Relaxed structures: In5Al3P8

In In5Al3P8, every P atom was replaced by As or Sb. Each began in the structure of In5Al3P8, and the atoms and the lattice relaxed within its symmetry.

In5Al3P8 (R3m), relaxed in r2SCAN:
{"group": "R3m", "cell": {"a": 4.059, "c": 79.775}, "sites": [["Al", "3a", 0, 0, 0.3773], ["Al", "3a", 0, 0, 0.4982], ["Al", "3a", 0, 0, 0.7494], ["In", "3a", 0, 0, 0.0029], ["In", "3a", 0, 0, 0.1237], ["In", "3a", 0, 0, 0.2493], ["In", "3a", 0, 0, 0.6261], ["In", "3a", 0, 0, 0.8725], ["P", "3a", 0, 0, 0.0916], ["P", "3a", 0, 0, 0.2174], ["P", "3a", 0, 0, 0.3478], ["P", "3a", 0, 0, 0.4686], ["P", "3a", 0, 0, 0.5942], ["P", "3a", 0, 0, 0.7196], ["P", "3a", 0, 0, 0.8403], ["P", "3a", 0, 0, 0.971]]}

In5Al3P8 (R3m), relaxed in HSEsol+SOC:
{"group": "R3m", "cell": {"a": 4.029, "c": 79.058}, "sites": [["Al", "3a", 0, 0, 0.3773], ["Al", "3a", 0, 0, 0.4983], ["Al", "3a", 0, 0, 0.7494], ["In", "3a", 0, 0, 0.0028], ["In", "3a", 0, 0, 0.1238], ["In", "3a", 0, 0, 0.2494], ["In", "3a", 0, 0, 0.6261], ["In", "3a", 0, 0, 0.8726], ["P", "3a", 0, 0, 0.0917], ["P", "3a", 0, 0, 0.2175], ["P", "3a", 0, 0, 0.3476], ["P", "3a", 0, 0, 0.4686], ["P", "3a", 0, 0, 0.5942], ["P", "3a", 0, 0, 0.7195], ["P", "3a", 0, 0, 0.8405], ["P", "3a", 0, 0, 0.9709]]}

In5Al3As8 (R3m), relaxed in r2SCAN:
{"group": "R3m", "cell": {"a": 4.202, "c": 82.563}, "sites": [["Al", "3a", 0, 0, 0.2505], ["Al", "3a", 0, 0, 0.5017], ["Al", "3a", 0, 0, 0.6227], ["As", "3a", 0, 0, 0.0291], ["As", "3a", 0, 0, 0.1596], ["As", "3a", 0, 0, 0.2804], ["As", "3a", 0, 0, 0.4058], ["As", "3a", 0, 0, 0.5314], ["As", "3a", 0, 0, 0.6524], ["As", "3a", 0, 0, 0.7826], ["As", "3a", 0, 0, 0.9083], ["In", "3a", 0, 0, 0.1274], ["In", "3a", 0, 0, 0.3739], ["In", "3a", 0, 0, 0.7507], ["In", "3a", 0, 0, 0.8763], ["In", "3a", 0, 0, 0.9972]]}

In5Al3As8 (R3m), relaxed in PBEsol:
{"group": "R3m", "cell": {"a": 4.193, "c": 82.277}, "sites": [["Al", "3a", 0, 0, 0.3773], ["Al", "3a", 0, 0, 0.4984], ["Al", "3a", 0, 0, 0.7495], ["As", "3a", 0, 0, 0.0917], ["As", "3a", 0, 0, 0.2175], ["As", "3a", 0, 0, 0.3475], ["As", "3a", 0, 0, 0.4686], ["As", "3a", 0, 0, 0.5942], ["As", "3a", 0, 0, 0.7195], ["As", "3a", 0, 0, 0.8405], ["As", "3a", 0, 0, 0.9709], ["In", "3a", 0, 0, 0.0027], ["In", "3a", 0, 0, 0.1238], ["In", "3a", 0, 0, 0.2493], ["In", "3a", 0, 0, 0.6261], ["In", "3a", 0, 0, 0.8726]]}

In5Al3As8 (R3m), relaxed in HSEsol+SOC:
{"group": "R3m", "cell": {"a": 4.168, "c": 81.783}, "sites": [["Al", "3a", 0, 0, 0.3772], ["Al", "3a", 0, 0, 0.4984], ["Al", "3a", 0, 0, 0.7495], ["As", "3a", 0, 0, 0.0918], ["As", "3a", 0, 0, 0.2175], ["As", "3a", 0, 0, 0.3474], ["As", "3a", 0, 0, 0.4686], ["As", "3a", 0, 0, 0.5941], ["As", "3a", 0, 0, 0.7195], ["As", "3a", 0, 0, 0.8406], ["As", "3a", 0, 0, 0.9708], ["In", "3a", 0, 0, 0.0026], ["In", "3a", 0, 0, 0.1238], ["In", "3a", 0, 0, 0.2494], ["In", "3a", 0, 0, 0.626], ["In", "3a", 0, 0, 0.8727]]}

In5Al3Sb8 (R3m), relaxed in PBEsol:
{"group": "R3m", "cell": {"a": 4.513, "c": 88.439}, "sites": [["Al", "3a", 0, 0, 0.2503], ["Al", "3a", 0, 0, 0.5013], ["Al", "3a", 0, 0, 0.6231], ["In", "3a", 0, 0, 0.127], ["In", "3a", 0, 0, 0.3741], ["In", "3a", 0, 0, 0.7505], ["In", "3a", 0, 0, 0.876], ["In", "3a", 0, 0, 0.9978], ["Sb", "3a", 0, 0, 0.0295], ["Sb", "3a", 0, 0, 0.1589], ["Sb", "3a", 0, 0, 0.2806], ["Sb", "3a", 0, 0, 0.4059], ["Sb", "3a", 0, 0, 0.5314], ["Sb", "3a", 0, 0, 0.6532], ["Sb", "3a", 0, 0, 0.7823], ["Sb", "3a", 0, 0, 0.9079]]}

In5Al3Sb8 (R3m), relaxed in HSEsol+SOC:
{"group": "R3m", "cell": {"a": 4.484, "c": 87.949}, "sites": [["Al", "3a", 0, 0, 0.3768], ["Al", "3a", 0, 0, 0.4988], ["Al", "3a", 0, 0, 0.7496], ["In", "3a", 0, 0, 0.0021], ["In", "3a", 0, 0, 0.124], ["In", "3a", 0, 0, 0.2495], ["In", "3a", 0, 0, 0.6258], ["In", "3a", 0, 0, 0.8731], ["Sb", "3a", 0, 0, 0.0921], ["Sb", "3a", 0, 0, 0.2177], ["Sb", "3a", 0, 0, 0.3467], ["Sb", "3a", 0, 0, 0.4686], ["Sb", "3a", 0, 0, 0.5941], ["Sb", "3a", 0, 0, 0.7194], ["Sb", "3a", 0, 0, 0.8412], ["Sb", "3a", 0, 0, 0.9704]]}

In5Al3As8 (R3m), held on the lattice of In5Al3P8, relaxed in r2SCAN:
{"group": "R3m", "cell": {"a": 4.059, "c": 79.775}, "sites": [["Al", "3a", 0, 0, 0.2504], ["Al", "3a", 0, 0, 0.5016], ["Al", "3a", 0, 0, 0.6223], ["As", "3a", 0, 0, 0.0289], ["As", "3a", 0, 0, 0.1599], ["As", "3a", 0, 0, 0.2804], ["As", "3a", 0, 0, 0.4058], ["As", "3a", 0, 0, 0.5313], ["As", "3a", 0, 0, 0.6521], ["As", "3a", 0, 0, 0.7827], ["As", "3a", 0, 0, 0.9085], ["In", "3a", 0, 0, 0.1278], ["In", "3a", 0, 0, 0.374], ["In", "3a", 0, 0, 0.7508], ["In", "3a", 0, 0, 0.8765], ["In", "3a", 0, 0, 0.9971]]}

In5Al3As8 (R3m), held on the lattice of In5Al3P8, relaxed in PBEsol:
{"group": "R3m", "cell": {"a": 4.046, "c": 79.415}, "sites": [["Al", "3a", 0, 0, 0.2503], ["Al", "3a", 0, 0, 0.5015], ["Al", "3a", 0, 0, 0.6223], ["As", "3a", 0, 0, 0.0289], ["As", "3a", 0, 0, 0.1599], ["As", "3a", 0, 0, 0.2804], ["As", "3a", 0, 0, 0.4058], ["As", "3a", 0, 0, 0.5313], ["As", "3a", 0, 0, 0.6521], ["As", "3a", 0, 0, 0.7827], ["As", "3a", 0, 0, 0.9085], ["In", "3a", 0, 0, 0.1278], ["In", "3a", 0, 0, 0.374], ["In", "3a", 0, 0, 0.7509], ["In", "3a", 0, 0, 0.8765], ["In", "3a", 0, 0, 0.9971]]}

In5Al3As8 (R3m), held on the lattice of In5Al3P8, relaxed in HSEsol+SOC:
{"group": "R3m", "cell": {"a": 4.029, "c": 79.061}, "sites": [["Al", "3a", 0, 0, 0.3776], ["Al", "3a", 0, 0, 0.4985], ["Al", "3a", 0, 0, 0.7497], ["As", "3a", 0, 0, 0.0916], ["As", "3a", 0, 0, 0.2174], ["As", "3a", 0, 0, 0.3478], ["As", "3a", 0, 0, 0.4687], ["As", "3a", 0, 0, 0.5942], ["As", "3a", 0, 0, 0.7196], ["As", "3a", 0, 0, 0.8402], ["As", "3a", 0, 0, 0.971], ["In", "3a", 0, 0, 0.0028], ["In", "3a", 0, 0, 0.1236], ["In", "3a", 0, 0, 0.2492], ["In", "3a", 0, 0, 0.626], ["In", "3a", 0, 0, 0.8723]]}
